Computed properties of Ni5Si (P-62m)

This crystal was modelled from Cu5Si (P-62m) by replacing Cu by Ni.

The geometry is from r2SCAN (VASP, 520 eV cutoff) under symmetry constraints. Single-point runs followed with RPA@r2SCAN (VASP). Values from PBEsol (VASP) and the machine-learned potential MACE-MPA-0 follow a separate relaxation.

Computing times, on virtual CPUs of a shared Intel Xeon server
Method | k-points | One run
r2SCAN (VASP) | 9×9×9 | 4.8 min on 1 CPU
PBEsol (VASP) | 9×9×9 | 66 s on 1 CPU
SCAN (VASP) | 9×9×9 | 4.9 min on 1 CPU
mBEEF (VASP) | 9×9×9 | 3 min on 2 CPUs
RPA@r2SCAN (VASP) | n/a | 65 min on 16 CPUs
MACE-MPA-0 | n/a | under 1 s on 1 CPU
One run is the wall time to compute the 6-atom cell from scratch, at fixed geometry with those k-points, plus any analysis of its bands, orbitals and charges, which differs between methods. The RPA's time for a cell covers about twenty starts of its program, on the primitive cell and several k-meshes, which count as one run.

The properties listed below are for a state with no moment on Ni. The RPA's numerical error is about 5 meV per atom in a crystal with a clear gap and 15 in one without, or at times three times that, so it doesn't resolve smaller differences. Its formation energies count from magnetic elements whose own energies can be 0.1 to 0.2 eV per atom off. The density of states is a broadened average over interpolated bands, and can be 20% or more from the value at the Fermi level itself.

Property | Method and value
Formation energy (eV/atom) | r2SCAN gives −0.248, PBEsol gives −0.329, RPA@r2SCAN gives −0.227, MACE-MPA-0 gives −0.259
Volume per atom (Å³) | r2SCAN gives 10.41, PBEsol gives 10.35, MACE-MPA-0 gives 10.79
Bulk modulus (GPa) | MACE-MPA-0 gives 196
Density of states at E_F (states/eV per atom) | r2SCAN gives 1.20, PBEsol gives 1.25

It has no band gap in r2SCAN, and the states at the Fermi level are mainly Ni d.

At 0 K, MACE-MPA-0 finds no imaginary vibration in a supercell of 48 atoms.

The crystal is hexagonal (P-62m). Its primitive cell in POSCAR format:
Ni5Si
1.0
4.245 0 0
-2.1225 3.6762 0
0 0 4.0009
Si Ni
1 5
Direct
0 0 0
0.3333 0.6667 0
0.6667 0.3333 0
0.3318 0 0.5
0.6682 0.6682 0.5
0 0.3318 0.5